Relaxed structures: Nb5Ge3

Biaxial strain was applied to Nb5Ge3 in the (001) plane. Positive strain is tensile. The atoms and the rest of the lattice relaxed, so that the only stress is the imposed one.

Nb5Ge3 (I4/mcm), -2% biaxial strain in the (001) plane, relaxed in r2SCAN (VASP):
{"group": "I4/mcm", "cell": {"a": 6.549, "c": 12.224}, "sites": [["Ge", "4a", 0, 0, 0.25], ["Ge", "8h", 0.1342, 0.3658, 0.5], ["Nb", "4c", 0, 0, 0], ["Nb", "16l", 0.163, 0.337, 0.1526]]}

Nb5Ge3 (I4/mcm), -2% biaxial strain in the (001) plane, relaxed in PBE (Quantum ESPRESSO):
{"group": "I4/mcm", "cell": {"a": 6.572, "c": 12.278}, "sites": [["Ge", "4a", 0, 0, 0.25], ["Ge", "8h", 0.1349, 0.3651, 0.5], ["Nb", "4c", 0, 0, 0], ["Nb", "16l", 0.1627, 0.3373, 0.1529]]}

Nb5Ge3 (I4/mcm), -1% biaxial strain in the (001) plane, relaxed in r2SCAN (VASP):
{"group": "I4/mcm", "cell": {"a": 6.616, "c": 12.118}, "sites": [["Ge", "4a", 0, 0, 0.25], ["Ge", "8h", 0.1343, 0.3657, 0.5], ["Nb", "4c", 0, 0, 0], ["Nb", "16l", 0.1631, 0.3369, 0.1523]]}

Nb5Ge3 (I4/mcm), -1% biaxial strain in the (001) plane, relaxed in PBE (Quantum ESPRESSO):
{"group": "I4/mcm", "cell": {"a": 6.639, "c": 12.17}, "sites": [["Ge", "4a", 0, 0, 0.25], ["Ge", "8h", 0.135, 0.365, 0.5], ["Nb", "4c", 0, 0, 0], ["Nb", "16l", 0.1627, 0.3373, 0.1526]]}

Nb5Ge3 (I4/mcm), +1% biaxial strain in the (001) plane, relaxed in r2SCAN (VASP):
{"group": "I4/mcm", "cell": {"a": 6.749, "c": 11.93}, "sites": [["Ge", "4a", 0, 0, 0.25], ["Ge", "8h", 0.1344, 0.3656, 0.5], ["Nb", "4c", 0, 0, 0], ["Nb", "16l", 0.1632, 0.3368, 0.1516]]}

Nb5Ge3 (I4/mcm), +1% biaxial strain in the (001) plane, relaxed in PBE (Quantum ESPRESSO):
{"group": "I4/mcm", "cell": {"a": 6.773, "c": 11.975}, "sites": [["Ge", "4a", 0, 0, 0.25], ["Ge", "8h", 0.1352, 0.3648, 0.5], ["Nb", "4c", 0, 0, 0], ["Nb", "16l", 0.1626, 0.3374, 0.152]]}

Nb5Ge3 (I4/mcm), +2% biaxial strain in the (001) plane, relaxed in r2SCAN (VASP):
{"group": "I4/mcm", "cell": {"a": 6.816, "c": 11.842}, "sites": [["Ge", "4a", 0, 0, 0.25], ["Ge", "8h", 0.1346, 0.3654, 0.5], ["Nb", "4c", 0, 0, 0], ["Nb", "16l", 0.1631, 0.3369, 0.1513]]}

Nb5Ge3 (I4/mcm), +2% biaxial strain in the (001) plane, relaxed in PBE (Quantum ESPRESSO):
{"group": "I4/mcm", "cell": {"a": 6.84, "c": 11.882}, "sites": [["Ge", "4a", 0, 0, 0.25], ["Ge", "8h", 0.1354, 0.3646, 0.5], ["Nb", "4c", 0, 0, 0], ["Nb", "16l", 0.1625, 0.3375, 0.1517]]}

Nb5Ge3 (I4/mcm), +2% biaxial strain in the (001) plane, other dimensions held, relaxed in r2SCAN (VASP):
{"group": "I4/mcm", "cell": {"a": 6.816, "c": 12.02}, "sites": [["Ge", "4a", 0, 0, 0.25], ["Ge", "8h", 0.1346, 0.3654, 0.5], ["Nb", "4c", 0, 0, 0], ["Nb", "16l", 0.1633, 0.3367, 0.1513]]}

Nb5Ge3 (I4/mcm), +2% biaxial strain in the (001) plane, other dimensions held, relaxed in PBE (Quantum ESPRESSO):
{"group": "I4/mcm", "cell": {"a": 6.84, "c": 12.069}, "sites": [["Ge", "4a", 0, 0, 0.25], ["Ge", "8h", 0.1354, 0.3646, 0.5], ["Nb", "4c", 0, 0, 0], ["Nb", "16l", 0.1627, 0.3373, 0.1517]]}
